Relaxed structures: Ge2SbAuTe5

Films of Ge2SbAuTe5 with (11-20) faces were cut to different thicknesses. Each has the bulk's composition, and bare surfaces. Indices refer to the conventional cell of the ordered crystal (P3m1). The in-plane lattice was held at the bulk's, and all atoms relaxed.

Ge2SbAuTe5 (P3m1), relaxed in PBEsol (GPAW):
{"group": "P3m1", "cell": {"a": 4.187, "c": 15.641}, "sites": [["Au", "1a", 0, 0, 0.3231], ["Ge", "1b", "1/3", "2/3", 0.9007], ["Ge", "1c", "2/3", "1/3", 0.1158], ["Sb", "1a", 0, 0, 0.6659], ["Te", "1a", 0, 0, 0.0107], ["Te", "1b", "1/3", "2/3", 0.2204], ["Te", "1b", "1/3", "2/3", 0.5535], ["Te", "1c", "2/3", "1/3", 0.4121], ["Te", "1c", "2/3", "1/3", 0.7979]]}

The (11-20) surface of Ge2SbAuTe5 (P3m1), 4.2 Å film, relaxed in PBEsol (GPAW):
18
Lattice="15.6531 0 0 0 7.2495 0 0 0 15.1188" pbc="T T F"
Te 12.405 2.189 6.393
Sb 5.123 2.77 6.407
Te 15.598 4.054 6.395
Te 6.641 0.218 6.648
Ge 1.523 1.043 6.661
Te 3.187 5.905 6.758
Ge 14.095 6.537 6.788
Te 8.917 2.235 6.986
Au 10.775 4.048 7.513
Au 10.775 0.423 7.606
Te 8.917 5.86 8.133
Ge 14.095 2.912 8.33
Te 3.187 2.28 8.361
Te 6.641 3.842 8.471
Ge 1.523 4.668 8.458
Te 15.598 0.429 8.724
Te 12.405 5.813 8.726
Sb 5.123 6.395 8.712

The (11-20) surface of Ge2SbAuTe5 (P3m1), 6.4 Å film, relaxed in PBEsol (GPAW):
27
Lattice="15.6531 0 0 0 7.2495 0 0 0 17.2375" pbc="T T F"
Te 6.862 1.346 6.471
Sb 5.282 3.619 6.456
Te 15.617 3.721 6.581
Te 9.199 5.751 6.624
Te 3.276 6.301 6.551
Te 11.849 1.267 6.704
Ge 14.082 5.874 6.68
Ge 1.778 1.213 6.83
Au 10.41 3.457 6.838
Te 15.574 0.13 8.619
Te 8.731 2.121 8.619
Ge 13.758 2.458 8.619
Te 3.44 2.666 8.619
Te 6.96 4.801 8.619
Te 12.435 4.919 8.619
Ge 1.535 4.96 8.619
Au 10.505 7.102 8.619
Sb 5.149 7.238 8.619
Ge 1.778 1.213 10.407
Au 10.41 3.457 10.4
Te 11.849 1.267 10.533
Te 9.199 5.751 10.614
Ge 14.082 5.874 10.558
Te 15.617 3.721 10.656
Te 3.276 6.301 10.686
Te 6.862 1.346 10.767
Sb 5.282 3.619 10.781

The (11-20) surface of Ge2SbAuTe5 (P3m1), 8.5 Å film, relaxed in PBEsol (GPAW):
36
Lattice="15.6531 0 0 0 7.2495 0 0 0 19.3563" pbc="T T F"
Te 9.264 5.81 6.448
Te 3.138 6.097 6.397
Te 15.424 3.785 6.459
Te 7.02 1.158 6.612
Sb 5.159 3.317 6.646
Ge 1.631 1.12 6.706
Te 11.997 1.374 6.656
Ge 13.982 6.143 6.766
Au 10.654 3.672 6.908
Ge 1.568 4.838 8.238
Ge 13.823 2.476 8.33
Sb 5.246 7.129 8.477
Au 10.535 7.193 8.537
Te 15.557 0.194 8.622
Te 3.21 2.444 8.562
Te 6.868 4.718 8.6
Te 12.356 5.106 8.678
Te 9.097 2.295 8.852
Te 9.097 5.92 10.504
Te 12.356 1.481 10.678
Te 15.557 3.818 10.734
Te 6.868 1.094 10.756
Au 10.535 3.569 10.82
Te 3.21 6.069 10.795
Sb 5.246 3.505 10.879
Ge 13.823 6.101 11.026
Ge 1.568 1.213 11.119
Au 10.654 0.047 12.448
Ge 13.982 2.518 12.59
Ge 1.631 4.745 12.651
Te 7.02 4.783 12.744
Te 11.997 4.999 12.7
Sb 5.159 6.942 12.711
Te 15.424 0.16 12.897
Te 9.264 2.185 12.908
Te 3.138 2.472 12.959
